SrCa3Mg2Se6 (C2)

This crystal was derived from Ca2MgSe3 (Immm) by replacing 25% of the Ca by Sr in an ordered pattern.

The geometry is from r2SCAN (our DFT code, 500 eV cutoff) under symmetry constraints. Single-point runs followed with the hybrid HSE06 (VASP). Values from PBEsol (our DFT code) follow a separate relaxation.

Computing times, on virtual CPUs of a shared AMD EPYC server
Method | k-points | One run
r2SCAN (our DFT code) | 4×4×4 | 2.1 min on 1 CPU
PBEsol (our DFT code) | 4×4×4 | 79 s on 1 CPU
HSE06 (VASP) | 2×2×2 | not given
One run is the wall time to compute the 12-atom cell from scratch, at fixed geometry with those k-points, plus any analysis of its bands, orbitals and charges, which differs between methods.

The crystal is monoclinic (C2). Its primitive cell in extended XYZ format, in Å:
12
Lattice="-2.0573 -2.9596 -6.1868 2.0573 2.9596 -6.1868 4.1111 -5.9167 0" pbc="T T T"
Mg 0 0 -12.371
Mg 2.056 -2.958 -6.185
Sr 2.056 -2.958 -2.094
Ca 0 0 -8.245
Ca 0 0 -4.099
Ca 2.056 -2.958 -10.309
Se 2.089 -5.877 -6.139
Se 2.022 -0.04 -6.139
Se 4.166 -2.951 -4.313
Se -0.055 -2.965 -4.313
Se 4.116 -3.021 -8.111
Se -0.005 -2.896 -8.111

At 0 K, r2SCAN finds it unstable, with imaginary vibration at the zone centre (down to 38i cm⁻¹), though PBEsol finds no imaginary vibration at the zone centre.

Property | Method and value
Band gap (eV) | r2SCAN gives 2.77, HSE06 gives 3.25, PBEsol gives 2.14
Formation energy (eV/atom) | r2SCAN gives −1.997, PBEsol gives −1.752
Volume per atom (Å³) | r2SCAN gives 25.10, PBEsol gives 24.40
Mean static permittivity | PBEsol gives 25.3
Bulk modulus (GPa) | PBEsol gives 53
Harmonic-mean hole mass (m_e) | r2SCAN gives 0.47, PBEsol gives 0.38

In r2SCAN the gap is indirect; the valence edge is mainly Se p; the conduction edge is mainly Ca d and Sr d.